Computed properties of AlGa3TeSe2S (Pm)

This crystal was derived from In4TeSe2S (Pm; itself made from InSe by substitution) by replacing In by Ga, then replacing 25% of the Ga by Al in an ordered pattern.

The geometry is from r2SCAN+D3(BJ) (our DFT code, 500 eV cutoff) under symmetry constraints. Single-point runs followed with the hybrid HISS+SOC (our DFT code). Values from the hybrid HSE06+D3(BJ) (our DFT code) and rVV10 (our DFT code) follow a separate relaxation.

Computing times, on virtual CPUs of a shared AMD EPYC server
Method | k-points | One run
r2SCAN+D3(BJ) (our DFT code) | 4×7×3 | 73 s on 1 CPU
r2SCAN+D3(BJ) (VASP) | 4×7×3 | not given
rVV10 (our DFT code) | 4×7×3 | 56 s on 1 CPU
MS2 (GPAW) | 4×7×3 | not given
HISS+SOC (our DFT code) | 2×4×2 | 5.3 min on 2 CPUs
HSE06+D3(BJ) (our DFT code) | 3×4×2 | 95 s on 1 CPU
One run is the wall time to compute the 8-atom cell from scratch, at fixed geometry with those k-points, plus any analysis of its bands, orbitals and charges, which differs between methods. Semilocal runs correct the energies, forces and stresses of HSE06+D3(BJ) (our DFT code) for a coarse k-mesh, and a single run's time leaves them out.

The formation energy's elemental references include the S8 molecule. HSE06+D3(BJ) (our DFT code): In tests on layered crystals, this functional made a layer's own lattice about 1% too small, and put the layers about 3% too close. HISS is a doubly range-separated hybrid on PBE, with exact exchange only at middle range. The HSE06+D3(BJ) k-mesh is coarse, which can put its gap about 0.05 eV off.

Property | r2SCAN+D3(BJ) | HSE06+D3(BJ) | rVV10 | HISS+SOC
Band gap (eV) | 1.19 | 1.40 | 0.44 | 1.82
Formation energy (eV/atom) | −0.661 | −0.644 | −0.569 | n/a
Volume per atom (Å³) | 25.70 | 24.51 | 26.69 | n/a
Bulk modulus (GPa) | n/a | 35 | 29 | n/a
Harmonic-mean electron mass (m_e) | 0.287 | 0.290 | 0.146 | n/a
Harmonic-mean hole mass (m_e) | 0.40 | 0.33 | 0.23 | n/a

In r2SCAN+D3(BJ) the gap is direct.

At 0 K, r2SCAN+D3(BJ) finds no imaginary vibration at the zone centre.

{"space_group": "Pm (No. 6)", "abc_angstrom": [6.54, 3.802, 8.546], "angles": [90, 104.6, 90], "sites": [["S", "1a", 0.8073, 0, 0.4319], ["Se", "1a", 0.6311, 0, 0.8798], ["Se", "1b", 0.1271, 0.5, 0.8806], ["Al", "1a", 0.0917, 0, 0.3238], ["Ga", "1a", 0.0118, 0, 0.0244], ["Ga", "1b", 0.6108, 0.5, 0.3088], ["Ga", "1b", 0.5065, 0.5, 0.0138], ["Te", "1b", 0.3291, 0.5, 0.483]]}